Computed properties of W2Ta2S3TeSe4 (P3m1)

W2Ta2S3TeSe4 was modelled from W2Mo2S3Se5 (P3m1; itself made from WSe2 by substitution) by replacing Mo by Ta, then replacing 20% of the Se by Te in an ordered pattern.

The DFT code relaxed the cell in rVV10, with the DFT code's soft PAW datasets, plane waves to 420 eV, Gaussian smearing of 0.1 eV.

Computing times, on virtual CPUs of a shared Intel Xeon (Granite Rapids) server
Method | k-points | One run
rVV10 | 11×11×1 | 2 min on 1 CPU
r2SCAN | 11×11×1 | 73 s on 1 CPU
One run is the wall time to compute the 12-atom cell from scratch, at fixed geometry with those k-points, plus any analysis of its bands, orbitals and charges, which differs between methods.

The density of states is a broadened average over interpolated bands, and can be 20% or more from the value at the Fermi level itself. The formation energy's elemental references include the S8 molecule. The geometry comes from the rVV10 functional, which tends to make lattice constants too large, by up to about 3%.

The crystal is trigonal (P3m1). Its primitive cell in extended XYZ format, in Å:
12
Lattice="3.3961 0 0 -1.698 2.9411 0 0 0 26.0067" pbc="T T T"
S 1.698 0.98 11.378
S 1.698 0.98 8.323
S 0 0 1.517
Te 0 0 5.042
Se 1.698 0.98 24.446
Se 0 0 17.93
Se 1.698 0.98 21.087
Se 0 0 14.478
Ta 1.698 0.98 3.015
Ta 1.698 0.98 16.206
W 0 0 9.851
W 0 0 22.767

Property | rVV10
Formation energy (eV/atom) | −0.647
Volume per atom (Å³) | 21.65
Density of states within 0.4 eV of E_F (states/eV per atom) | 0.43

It has no band gap in rVV10, and the states at the Fermi level are mainly Ta d.

Its rVV10 energy of mixing from W2Ta2S3Se5 and W2Ta2S3Te5 in the P3m1 structure is +10 meV/atom.